Computed properties of MnNiPdS6 (P312)

This crystal was modelled from MnPd2O6 (P-31m) by replacing 50% of the Pd by Ni in an ordered pattern, then replacing O by S.

How was it computed?
Structure relaxed by r2SCAN+rVV10 in our DFT code. Relaxed separately: rVV10 (our DFT code).

Computing times, on virtual CPUs of a shared AMD EPYC server
Method | k-points | One run
r2SCAN+rVV10 (our DFT code) | 6×6×6 | 1.8 min on 1 CPU
rVV10 (our DFT code) | 6×6×6 | 65 s on 1 CPU
MS2 (VASP) | 6×6×6 | not given
SCAN+rVV10 (VASP) | 6×6×6 | not given
HSE06 (our DFT code) | 6×6×6 | 2.5 min on 8 CPUs
HISS (our DFT code) | 3×3×3 | 2.8 min on 1 CPU
PBEsol+DMFT (w2dynamics) | 6×6×6 | not given
One run is the wall time to compute the 9-atom cell from scratch, at fixed geometry with those k-points, plus any analysis of its bands, orbitals and charges, which differs between methods. DMFT's k-points and times are for primitive cells, which can have fewer atoms, and one run covers its bands and all the iterations of its loop.

The formation energy's elemental references include antiferromagnetic fcc Mn and the S8 molecule. Bulk MnNiPdS6 was computed with parallel spins. At its relaxed geometry under rVV10, the lower of two antiparallel starts ends about 15 meV per magnetic atom lower, so the moment, gap and stability given are not the ground state's.

Where are the atoms?
The crystal is trigonal (P312). Its primitive cell in POSCAR format:
MnNiPdS6
1.0
5.8869 0 0
-2.9434 5.0982 0
0 0 5.3363
S Mn Ni Pd
6 1 1 1
Direct
0.3259 0.985 0.234
0.6591 0.985 0.766
0.015 0.3409 0.234
0.015 0.6741 0.766
0.6591 0.6741 0.234
0.3259 0.3409 0.766
0 0 0
0.3333 0.6667 0
0.6667 0.3333 0

Mn has 6 S at 2.33 Å; Ni has 6 S at 2.27 Å; Pd has 6 S at 2.38 Å.

What is known of its stability?
At 0 K, r2SCAN+rVV10 finds no imaginary vibration at the zone centre.

What does the calculation predict?
Property | r2SCAN+rVV10 | rVV10
Formation energy (eV/atom) | −0.525 | −0.447
Spin moment per atom (μB) | 0.33 | 0.31
Volume per atom (Å³) | 17.80 | 17.60
Bulk modulus (GPa) | n/a | 52
Shear modulus (GPa) | n/a | 26
Highest TO phonon at Γ (cm⁻¹) | 366 | 317

It has no band gap in r2SCAN+rVV10. Dynamical mean-field theory (PBEsol+DMFT in w2dynamics; U = 6.8 eV and J = 0.76 eV on Mn d; U = 8.9 eV and J = 0.93 eV on Ni d; U = 5.2 eV and J = 0.7 eV on Pd d; a static U of 3 eV on S p) describes the paramagnet at 600 K. Such results depend on U and J, and some true Mott insulators stay metals. The paramagnet is a metal whose carriers scatter off the localised d electrons of Mn, so no mass enhancement is given. It has unscreened d moments of up to 3.2 μB.